HfIrSb (F-43m)

This crystal was derived from TiIrSb (F-43m) by replacing Ti by Hf.

We optimised the atoms and lattice with plane-wave r2SCAN in VASP, keeping the symmetry. For comparison we relaxed it with the hybrid HSE06 (VASP).

Computing times, on virtual CPUs of a shared Intel Xeon server
Method | k-points | One run
r2SCAN (VASP) | 8×8×8 | not given
SCAN (GPAW) | 8×8×8 | 56 s on 2 CPUs
DD-RSH-CAM (VASP) | 4×4×4 | not given
HSE06 (VASP) | 4×4×4 | not given
RPA@r2SCAN (VASP) | n/a | not given
One run is the wall time to compute the 3-atom cell from scratch, at fixed geometry with those k-points, plus any analysis of its bands, orbitals and charges, which differs between methods. One run of DD-RSH-CAM (VASP) leaves out the run for its permittivity. Semilocal runs correct the energies, forces and stresses of HSE06 (VASP) for a coarse k-mesh, and a single run's time leaves them out. The RPA's time for a cell covers about twenty starts of its program, on the primitive cell and several k-meshes, which count as one run.

Spin-orbit coupling is left out of the gap, though the crystal holds Ir and Sb. A mobility here is the drift mobility that phonons alone allow, with no impurities, defects or alloy disorder; a Hall mobility can be 0.6 to 2 times that. It is from the Boltzmann equation at the r2SCAN geometry, with bands fitted to a separate HSE06 run and spin–orbit coupling added. The phonons and couplings are PBEsol's, as the program for them takes no meta-GGA. The phonons are adjusted to match the speeds of sound and zone-centre vibrations of r2SCAN (VASP), and PBEsol's permittivity is lowered by a rule tuned to measured ones. In tests with r2SCAN the mobility was 0.7 to 1.2 times the highest measured one for the purest crystals (Si, Ge, GaAs and InP). Across 33 crystals this ratio was typically 1.3, as it was with PBEsol, and between 0.8 and 5 in four cases out of five. A change of under about 10% can be numerical. The HSE06 k-mesh is coarse, which can put its gap about 0.05 eV off.

The crystal is cubic (F-43m). Its primitive cell in fractional coordinates:
a, b, c = 4.45, 4.45, 4.45 Å; α, β, γ = 60°, 60°, 60°
Hf 0 0 0
Sb 0.5 0.5 0.5
Ir 0.75 0.75 0.75

Property | r2SCAN | HSE06
Band gap (eV) | 1.35 | 1.85
Formation energy (eV/atom) | −1.073 | −1.185
Volume per atom (Å³) | 20.77 | 20.53
Electron mobility at 300 K (mean over directions), in cm²/(V s) | 429 | n/a

In r2SCAN the gap is direct; the valence edge is mainly Hf d and Ir p; the conduction edge is mainly Sb s, Hf s and Ir s. In VASP, PBEsol gives a band gap of 1.08 eV (while in Quantum ESPRESSO it gives 0.96 eV).

At 0 K, r2SCAN finds no imaginary vibration at the zone centre. The RPA's numerical error is about 5 meV per atom in a crystal with a clear gap and 15 in one without, or at times three times that, so it doesn't resolve smaller differences. In RPA@r2SCAN (VASP), at the r2SCAN geometry, this crystal's formation energy from the elements is −0.970 eV/atom.